Relaxed structures: TaPd3

In TaPd3, a fraction x of the Ta atoms was replaced by W. Every composition used one cell of 8 atoms with 2 of these sites, and the atoms and the lattice relaxed.

TaPd3 (Fmmm), relaxed in r2SCAN (our DFT code):
{"group": "Fmmm", "cell": {"a": 5.506, "b": 5.511, "c": 8.005}, "sites": [["Pd", "4b", 0, 0, 0.5], ["Pd", "8f", 0.25, 0.25, 0.25], ["Ta", "4a", 0, 0, 0]]}

TaPd3 (Fmmm), relaxed in PBEsol (our DFT code):
{"group": "Fmmm", "cell": {"a": 5.479, "b": 5.482, "c": 7.954}, "sites": [["Pd", "4b", 0, 0, 0.5], ["Pd", "8f", 0.25, 0.25, 0.25], ["Ta", "4a", 0, 0, 0]]}

TaPd3 (Fmmm), relaxed in vdW-DF3-opt1 (Quantum ESPRESSO):
{"group": "Fmmm", "cell": {"a": 5.501, "b": 5.505, "c": 7.986}, "sites": [["Pd", "4b", 0, 0, 0.5], ["Pd", "8f", 0.25, 0.25, 0.25], ["Ta", "4a", 0, 0, 0]]}

TaPd3 (Fmmm), relaxed in HSE06 (our DFT code):
{"group": "Fmmm", "cell": {"a": 5.49, "b": 5.495, "c": 8.007}, "sites": [["Pd", "4b", 0, 0, 0.5], ["Pd", "8f", 0.25, 0.25, 0.25], ["Ta", "4a", 0, 0, 0]]}

TaWPd6 (Cmmm), relaxed in PBEsol (our DFT code):
{"group": "Cmmm", "cell": {"a": 5.448, "b": 7.935, "c": 5.449}, "sites": [["Pd", "2b", 0, 0.5, 0], ["Pd", "2d", 0, 0, 0.5], ["Pd", "8m", 0.25, 0.25, 0.2475], ["Ta", "2c", 0, 0.5, 0.5], ["W", "2a", 0, 0, 0]]}

TaWPd6 (Cmmm), relaxed in vdW-DF3-opt1 (Quantum ESPRESSO):
{"group": "Cmmm", "cell": {"a": 5.472, "b": 7.968, "c": 5.473}, "sites": [["Pd", "2b", 0, 0.5, 0], ["Pd", "2d", 0, 0, 0.5], ["Pd", "8m", 0.25, 0.25, 0.2477], ["Ta", "2c", 0, 0.5, 0.5], ["W", "2a", 0, 0, 0]]}

TaWPd6 (Cmmm), relaxed in HSE06 (our DFT code):
{"group": "Cmmm", "cell": {"a": 5.453, "b": 7.976, "c": 5.465}, "sites": [["Pd", "2b", 0, 0.5, 0], ["Pd", "2d", 0, 0, 0.5], ["Pd", "8m", 0.25, 0.25, 0.2474], ["Ta", "2c", 0, 0.5, 0.5], ["W", "2a", 0, 0, 0]]}

WPd3 (Fmmm), relaxed in vdW-DF3-opt1 (Quantum ESPRESSO):
{"group": "Fmmm", "cell": {"a": 5.441, "b": 5.442, "c": 7.956}, "sites": [["Pd", "4b", 0, 0, 0.5], ["Pd", "8f", 0.25, 0.25, 0.25], ["W", "4a", 0, 0, 0]]}

WPd3 (Fmmm), relaxed in HSE06 (our DFT code):
{"group": "Fmmm", "cell": {"a": 5.418, "b": 5.426, "c": 7.966}, "sites": [["Pd", "4b", 0, 0, 0.5], ["Pd", "8f", 0.25, 0.25, 0.25], ["W", "4a", 0, 0, 0]]}
